Relaxed structures: HfZrZn4

In HfZrZn4, every Zn atom was replaced by Mg or Ag. Each began in the structure of HfZrZn4, and the atoms and the lattice relaxed within its symmetry.

HfZrZn4 (Immm), relaxed in PBEsol (VASP):
{"group": "Immm", "cell": {"a": 4.257, "b": 6.268, "c": 7.375}, "sites": [["Hf", "2a", 0, 0, 0], ["Zn", "8l", 0, 0.2566, 0.3333], ["Zr", "2d", 0, 0.5, 0]]}

HfZrMg4 (Immm), relaxed in PBEsol (VASP):
{"group": "Immm", "cell": {"a": 4.964, "b": 6.0, "c": 8.604}, "sites": [["Hf", "2a", 0, 0, 0], ["Mg", "8l", 0, 0.2503, 0.3333], ["Zr", "2d", 0, 0.5, 0]]}

HfZrAg4 (Immm), relaxed in PBEsol (VASP):
{"group": "Immm", "cell": {"a": 4.688, "b": 5.638, "c": 8.116}, "sites": [["Ag", "8l", 0, 0.2505, 0.3333], ["Hf", "2a", 0, 0, 0], ["Zr", "2d", 0, 0.5, 0]]}

HfZrAg4 (Immm), held on the lattice of HfZrZn4, relaxed in r2SCAN (VASP):
{"group": "Immm", "cell": {"a": 4.272, "b": 6.353, "c": 7.401}, "sites": [["Ag", "8l", 0, 0.2567, 0.3333], ["Hf", "2a", 0, 0, 0], ["Zr", "2d", 0, 0.5, 0]]}

HfZrAg4 (Immm), held on the lattice of HfZrZn4, relaxed in PBEsol (VASP):
{"group": "Immm", "cell": {"a": 4.257, "b": 6.268, "c": 7.375}, "sites": [["Ag", "8l", 0, 0.2548, 0.3333], ["Hf", "2a", 0, 0, 0], ["Zr", "2d", 0, 0.5, 0]]}
